Crystal record: PbCdSe2 (Amm2)

The starting structure is that of PbSe (Cmcm), with 1/2 of the Pb replaced by Cd in one ordered arrangement.

Method
VASP relaxed the cell in r2SCAN+rVV10, with PBE PAW potentials (Se, Cd, Pb_d), a 450 eV cutoff, Gaussian smearing of 0.1 eV. That geometry also served for the hybrid r2SCANh (VASP) and TASK (GPAW). A copy was also relaxed with rev-vdW-DF2 (VASP).

Computing times, on virtual CPUs of a shared Intel Xeon server
Method | k-points | One run
r2SCAN+rVV10 (VASP) | 9×10×10 | not given
rev-vdW-DF2 (VASP) | 9×10×10 | not given
r2SCAN+rVV10 (VASP, second run) | 9×10×10 | not given
TASK (GPAW) | 9×10×10 | 2.9 min on 6 CPUs
r2SCANh (VASP) | 5×6×6 | not given
HSE06 (VASP) | 5×6×6 | not given
One run is the wall time to compute the 4-atom cell from scratch, at fixed geometry with those k-points, plus any analysis of its bands, orbitals and charges, which differs between methods.

A machine-learned potential finds that this structure, once disturbed, distorts and gains at least 93 meV per atom. The r2SCANh k-mesh misses a band edge, which was reached by a step of 0.38 eV along the r2SCAN+rVV10 bands. Spin-orbit coupling is left out of the properties listed below, though the crystal holds Pb. r2SCANh is a global hybrid on r2SCAN. TASK is a meta-GGA for band gaps, whose exchange depends strongly on the kinetic energy density, with LDA correlation.

Properties
Band gap (eV): r2SCAN+rVV10 gives 0.00, r2SCANh gives 0.18, rev-vdW-DF2 gives 0.00, TASK gives 0.25
Formation energy (eV/atom): r2SCAN+rVV10 gives −0.516, rev-vdW-DF2 gives −0.399
Volume per atom (Å³): r2SCAN+rVV10 gives 26.43, rev-vdW-DF2 gives 26.60

It has no band gap in r2SCAN+rVV10.

Structure
data_PbCdSe2
_symmetry_space_group_name_H-M 'Amm2'
_symmetry_Int_Tables_number 38
_cell_length_a 4.272
_cell_length_b 4.082
_cell_length_c 12.124
_cell_angle_alpha 90
_cell_angle_beta 90
_cell_angle_gamma 90
loop_
_atom_site_label
_atom_site_fract_x
_atom_site_fract_y
_atom_site_fract_z
Se1 0.5 0 0.875
Se2 0 0 0.1386
Cd1 0 0 0.3564
Pb1 0.5 0 0.6299

Cd has 5 Se at 2.64 to 2.96 Å; Pb has 5 Se at 2.96 to 2.97 Å.